Computed properties of Al2CTe (I-42d)

Al2CTe was derived from Al2CO (I-42d) by replacing O by Te.

Method
We optimised the atoms and lattice with plane-wave r2SCAN in VASP, keeping the symmetry. We then ran the hybrid HSE06 (VASP) on the result.

Computing times, on virtual CPUs of a shared Intel Xeon server
Method | k-points | One run
r2SCAN (VASP) | 7×7×7 | not given
rSCAN (GPAW) | 7×7×7 | 8.1 min on 2 CPUs
mTASK (VASP) | 7×7×7 | not given
ωB97X (VASP) | 4×4×4 | not given
HSE06 (VASP) | 3×3×3 | not given
One run is the wall time to compute the 8-atom cell from scratch, at fixed geometry with those k-points, plus any analysis of its bands, orbitals and charges, which differs between methods. Semilocal runs correct the energies, forces and stresses of HSE06 (VASP) for a coarse k-mesh, and a single run's time leaves them out.

Spin-orbit coupling is left out of the gap, though the crystal holds Te. The formation energy's elemental references include diamond-cubic C. A mobility here is the drift mobility that phonons alone allow, with no impurities, defects or alloy disorder; a Hall mobility can be 0.6 to 2 times that. It is from the Boltzmann equation at the r2SCAN geometry, with bands fitted to a separate HSE06 run and spin–orbit coupling added. The phonons and couplings are PBEsol's, as the program for them takes no meta-GGA. The phonons are adjusted to match the speeds of sound and zone-centre vibrations of r2SCAN (VASP), and PBEsol's permittivity is lowered by a rule tuned to measured ones. In tests with r2SCAN the mobility was 0.7 to 1.2 times the highest measured one for the purest crystals (Si, Ge, GaAs and InP). Across 33 crystals this ratio was typically 1.3, as it was with PBEsol, and between 0.8 and 5 in four cases out of five. A change of under about 10% can be numerical. The HSE06 k-mesh is coarse, which can put its gap about 0.05 eV off.

Structure
Tetragonal, I-42d (No. 122), with a = 5.450 Å, c = 10.044 Å
C 4a (0, 0, 0)
Te 4b (0, 0, 1/2)
Al 8d (1/4, 0.365, 0.3750)

Stability
At 0 K, r2SCAN finds no imaginary vibration at the zone centre.

Properties
Property | Method and value
Band gap (eV) | r2SCAN gives 1.07, HSE06 gives 1.41
Formation energy (eV/atom) | r2SCAN gives −0.294
Volume per atom (Å³) | r2SCAN gives 18.64
Electron mobility at 300 K (mean over directions), in cm²/(V s) | r2SCAN gives 547

In r2SCAN the gap is direct; the valence edge is mainly Te p and C p; the conduction edge is mainly Al p. ωB97X typically makes a semiconductor's gap 4.2 eV too wide. The hybrid ωB97X in the program VASP disagrees on the band gap, giving 5.74 eV. PBEsol in the program Quantum ESPRESSO disagrees on the band gap, giving 0.61 eV.